Computed properties of Zn4Al (C2/m)

The starting structure is a calculated one from the Alexandria database (agm005544447).

How was it computed?
We optimised the atoms and lattice with plane-wave PBEsol, keeping the symmetry. For comparison we relaxed it with the hybrid HSE06.

Computing times, on virtual CPUs of a shared Intel Xeon server
Method | k-points | One run
PBEsol | 11×11×8 | 76 s on 1 CPU
r2SCAN | 11×11×8 | 63 s on 1 CPU
HSE06 | 9×9×7 | 91 s on 4 CPUs
One run is the wall time to compute the 5-atom cell from scratch, at fixed geometry with those k-points, plus any analysis of its bands, orbitals and charges, which differs between methods.

PBEsol: This metal's shear constants change too much with the k-mesh or smearing to give. The plasma energy is the unscreened one, from the bands' slopes on the Fermi surface, which was sampled on a fine grid of its own, and not on the k-mesh. It is not the plasmon's energy, which is shifted by transitions between bands. Among metals that have been measured, Drude fits to optical data mostly come within 10% of such values for simple and noble metals. They are up to about 40% lower for transition metals and their compounds, and lower still for strongly correlated ones. The mean over directions is a root mean square. The resistivity is only the part that phonons cause in a perfect, ordered crystal, by the Boltzmann equation with harmonic phonons and no thermal expansion. In tests, half of 74 compounds measured 1.1 to 2 times r2SCAN's value, or 1.2 to 2.1 times PBEsol's, in part from their defects. A quarter measured more, carbides often several times as much, and a few about a third less than was computed. The mean over directions is the inverse of the mean conductivity, and is near a polycrystal's value. HSE06 tends to make a metal's bands too wide and its moments too large, so a GGA is often nearer to measurement.

Where are the atoms?
data_Zn4Al
_symmetry_space_group_name_H-M 'C2/m'
_symmetry_Int_Tables_number 12
_cell_length_a 8.363
_cell_length_b 3.847
_cell_length_c 5.998
_cell_angle_alpha 90
_cell_angle_beta 130.25
_cell_angle_gamma 90
loop_
_atom_site_label
_atom_site_fract_x
_atom_site_fract_y
_atom_site_fract_z
Al1 0 0 0
Zn1 0.1975 0 0.7943
Zn2 0.4 0 0.5986

What does the calculation predict?
Property | PBEsol | HSE06
Formation energy (eV/atom) | 0.031 | 0.037
Volume per atom (Å³) | 14.73 | 15.64
Resistivity from phonons at 300 K (mean over directions), in μΩ cm | 5.55 | n/a
Drude plasma energy (mean over directions), in eV | 10.53 | n/a

It has no band gap in PBEsol, and the states at the Fermi level are mainly Zn p and Zn s. It has none in HSE06 either.

What is known of its stability?
At 0 K, PBEsol finds no imaginary vibration in a supercell of 160 atoms. In PBEsol it is unstable against its elements.